Relaxed structures: In4Ga3As7

The Ga and In atoms of In4Ga3As7 were arranged in different patterns on the sites that they share. All patterns used one cell of 14 atoms with 7 of these sites, and the atoms and the lattice relaxed.

In4Ga3As7 (R3m), R3m order with 29% unlike pairs, relaxed in PBE (VASP):
{"group": "R3m", "cell": {"a": 4.246, "c": 72.954}, "sites": [["As", "3a", 0, 0, 0.0009], ["As", "3a", 0, 0, 0.14], ["As", "3a", 0, 0, 0.2842], ["As", "3a", 0, 0, 0.4285], ["As", "3a", 0, 0, 0.573], ["As", "3a", 0, 0, 0.7173], ["As", "3a", 0, 0, 0.8566], ["Ga", "3a", 0, 0, 0.4628], ["Ga", "3a", 0, 0, 0.6071], ["Ga", "3a", 0, 0, 0.7514], ["In", "3a", 0, 0, 0.0374], ["In", "3a", 0, 0, 0.1767], ["In", "3a", 0, 0, 0.321], ["In", "3a", 0, 0, 0.8931]]}

In4Ga3As7 (R3m), R3m order with 43% unlike pairs, relaxed in PBE (VASP):
{"group": "R3m", "cell": {"a": 4.249, "c": 72.949}, "sites": [["As", "3a", 0, 0, 0.1427], ["As", "3a", 0, 0, 0.2872], ["As", "3a", 0, 0, 0.4263], ["As", "3a", 0, 0, 0.5706], ["As", "3a", 0, 0, 0.7151], ["As", "3a", 0, 0, 0.8594], ["As", "3a", 0, 0, 0.9985], ["Ga", "3a", 0, 0, 0.3922], ["Ga", "3a", 0, 0, 0.5365], ["Ga", "3a", 0, 0, 0.9643], ["In", "3a", 0, 0, 0.1062], ["In", "3a", 0, 0, 0.2505], ["In", "3a", 0, 0, 0.6783], ["In", "3a", 0, 0, 0.8227]]}

In4Ga3As7 (R3m), R3m order with 14% unlike pairs, relaxed in PBE (VASP):
{"group": "R3m", "cell": {"a": 4.246, "c": 72.971}, "sites": [["As", "3a", 0, 0, 0.0044], ["As", "3a", 0, 0, 0.1385], ["As", "3a", 0, 0, 0.2878], ["As", "3a", 0, 0, 0.4272], ["As", "3a", 0, 0, 0.5713], ["As", "3a", 0, 0, 0.7158], ["As", "3a", 0, 0, 0.8549], ["Ga", "3a", 0, 0, 0.1043], ["Ga", "3a", 0, 0, 0.393], ["Ga", "3a", 0, 0, 0.6816], ["In", "3a", 0, 0, 0.2512], ["In", "3a", 0, 0, 0.5348], ["In", "3a", 0, 0, 0.8183], ["In", "3a", 0, 0, 0.9677]]}
